Nb3ZrTi2N6 (P4/mmm)

Nb3ZrTi2N6 was derived from Hf3ZrTi2N6 (P4/mmm; itself made from HfTiN2 by substitution) by replacing Hf by Nb.

Structure relaxed by r2SCAN in our DFT code. Relaxed separately: the hybrid HSE06 (our DFT code), PBEsol (our DFT code) and the machine-learned potential PET-OMat-S.

Computing times, on virtual CPUs of a shared Intel Xeon server
Method | k-points | One run
r2SCAN (our DFT code) | 10×10×3 | 84 s on 1 CPU
r2SCAN (VASP) | 10×10×3 | not given
PBEsol (our DFT code) | 10×10×3 | 40 s on 1 CPU
r2SCAN+SOC (our DFT code) | 10×10×3 | 3.4 min on 1 CPU
HSE06 (our DFT code) | 10×10×3 | 41 s on 6 CPUs
PET-OMat-S | n/a | under 1 s on 1 CPU
One run is the wall time to compute the 12-atom cell from scratch, at fixed geometry with those k-points, plus any analysis of its bands, orbitals and charges, which differs between methods.

A machine-learned potential finds that this structure, once disturbed, distorts and gains at least 10 meV per atom. HSE06 tends to make a metal's bands too wide and its moments too large, so a GGA is often nearer to measurement. The density of states is a broadened average over interpolated bands, and can be 20% or more from the value at the Fermi level itself.

The crystal is tetragonal (P4/mmm). Its primitive cell in extended XYZ format, in Å:
12
Lattice="3.1137 0 0 0 3.1137 0 0 0 13.1152" pbc="T T T"
N 0 0 0
N 1.557 1.557 10.846
N 0 0 4.426
N 1.557 1.557 2.269
N 0 0 8.689
N 1.557 1.557 6.558
Ti 1.557 1.557 4.391
Ti 1.557 1.557 8.725
Zr 1.557 1.557 0
Nb 0 0 10.807
Nb 0 0 2.309
Nb 0 0 6.558

At 0 K, PET-OMat-S finds it unstable, with imaginary vibration at the zone centre (down to 54i cm⁻¹).

Property | Method and value
Formation energy (eV/atom) | r2SCAN gives −1.513, HSE06 gives −1.418, PBEsol gives −1.531, PET-OMat-S gives −1.332
Volume per atom (Å³) | r2SCAN gives 10.60, HSE06 gives 10.39, PBEsol gives 10.36, PET-OMat-S gives 10.83
Bulk modulus (GPa) | PET-OMat-S gives 259
Density of states within 0.4 eV of E_F (states/eV per atom) | r2SCAN gives 0.45, HSE06 gives 0.37, PBEsol gives 0.45

It has no band gap in r2SCAN, and the states at the Fermi level are mainly Nb d and Ti d. It has none in HSE06 either.